Tetragonal HfGeS4 from first principles

HfGeS4 was built from HfGeO4 (I41/a) by replacing O by S.

Method
The geometry is from r2SCAN (our DFT code, 500 eV cutoff) under symmetry constraints. Single-point runs followed with the hybrid HSE06 (VASP). Values from PBEsol (our DFT code) and the machine-learned potential SevenNet-l3i5 follow a separate relaxation.

Computing times, on virtual CPUs of a shared AMD EPYC server
Method | k-points | One run
r2SCAN (our DFT code) | 8×8×8 | 2.6 min on 1 CPU
PBEsol (our DFT code) | 8×8×8 | 86 s on 1 CPU
r2SCAN (our DFT code, second run) | 8×8×8 | 97 s on 1 CPU
HSE06 (VASP) | 5×5×5 | not given
SevenNet-l3i5 | n/a | under 1 s on 1 CPU
One run is the wall time to compute the 12-atom cell from scratch, at fixed geometry with those k-points, plus any analysis of its bands, orbitals and charges, which differs between methods.

The formation energy's elemental references include the S8 molecule.

Structure
Tetragonal, I41/a (No. 88, origin choice 1), with a = 5.928 Å, c = 13.217 Å
S 16f (0.225, 0.180, 0.1642)
Ge 4b (0, 0, 1/2)
Hf 4a (0, 0, 0)

Hf has 8 S at 2.58 to 2.76 Å; Ge has 4 S at 2.26 Å.

Properties
Property | Method and value
Band gap (eV) | r2SCAN gives 0.35, HSE06 gives 0.92, PBEsol gives 0.00
Formation energy (eV/atom) | r2SCAN gives −0.936, PBEsol gives −0.858, SevenNet-l3i5 gives −0.760
Volume per atom (Å³) | r2SCAN gives 19.35, PBEsol gives 18.86, SevenNet-l3i5 gives 19.74
Bulk modulus (GPa) | PBEsol gives 102, SevenNet-l3i5 gives 94
Harmonic-mean electron mass (m_e) | r2SCAN gives 0.263
Harmonic-mean hole mass (m_e) | r2SCAN gives 0.63
Shear modulus (GPa) | PBEsol gives 41, SevenNet-l3i5 gives 31
Debye temperature from elasticity (K) | PBEsol gives 339, SevenNet-l3i5 gives 299
Highest TO phonon at Γ (cm⁻¹) | r2SCAN gives 407, PBEsol gives 397, SevenNet-l3i5 gives 361

In r2SCAN the valence edge is mainly S p; the conduction edge is mainly Ge s, S p and Hf d.

Stability
At 0 K, r2SCAN finds no imaginary vibration at the zone centre.